VIr2Te6 (C2/m)

The starting structure is a calculated one from the Open Quantum Materials Database.

We optimised the atoms and lattice with plane-wave r2SCAN in VASP, keeping the symmetry. We then ran N12 (VASP) on the result. For comparison we relaxed it with PBEsol (VASP) and the machine-learned potential SevenNet-0.

Computing times, on virtual CPUs of a shared Intel Xeon server
Method | k-points | One run
r2SCAN (VASP) | 9×6×9 | not given
r2SCAN (GPAW) | 9×6×9 | 29 min on 8 CPUs
PBEsol (VASP) | 9×6×9 | not given
N12 (VASP) | 9×6×9 | not given
HSE06 (VASP) | 5×4×5 | not given
SevenNet-0 | n/a | under 1 s on 1 CPU
PBEsol+DMFT (w2dynamics) | 10×6×10 | not given
One run is the wall time to compute the 9-atom cell from scratch, at fixed geometry with those k-points, plus any analysis of its bands, orbitals and charges, which differs between methods. DMFT's k-points and times are for primitive cells, which can have fewer atoms, and one run covers its bands and all the iterations of its loop.

r2SCAN tends to overstate a metal's moments. N12 is a nonseparable gradient functional of the Minnesota family, fitted to molecules and solids. The density of states is a broadened average over interpolated bands, and can be 20% or more from the value at the Fermi level itself. The spins were started parallel, and another order may lie lower.

The crystal is monoclinic (C2/m). Its primitive cell in extended XYZ format, in Å:
9
Lattice="0 4.0497 0 -0.0958 0 5.5504 10.0296 -2.0248 -0.032" pbc="T T T"
V 0 0 0
Te 2.326 0 4.381
Te 7.608 2.025 1.137
Te 4.272 0 1.513
Te 5.662 2.025 4.006
Te 9.052 0 3.903
Te 0.882 2.025 1.615
Ir 6.738 0 2.618
Ir 3.196 2.025 2.901

At 0 K, SevenNet-0 finds it unstable, with imaginary vibration in a supercell of 72 atoms (down to 36i cm⁻¹).

Property | Method and value
Formation energy (eV/atom) | r2SCAN gives −0.385, PBEsol gives −0.284, SevenNet-0 gives −0.292
Spin moment per atom (μB) | r2SCAN gives 0.23, PBEsol gives 0.14, N12 gives 0.16
Volume per atom (Å³) | r2SCAN gives 25.05, PBEsol gives 23.91, SevenNet-0 gives 25.31
Bulk modulus (GPa) | SevenNet-0 gives 52
Density of states within 0.4 eV of E_F (states/eV per atom) | r2SCAN gives 0.42, PBEsol gives 0.53, N12 gives 0.57

It has no band gap in r2SCAN, and the states at the Fermi level are mainly Te p, V d and Ir d. Dynamical mean-field theory (PBEsol+DMFT in w2dynamics; U = 4.9 eV and J = 0.64 eV on V d; a static U of 2 eV on Te p) describes the paramagnet at 600 K. Such results depend on U and J, and some true Mott insulators stay metals. The paramagnet is a bad metal, in which d electrons of V scatter too strongly to form quasiparticles, so it has no mass enhancement. It has unscreened d moments of up to 2.4 μB.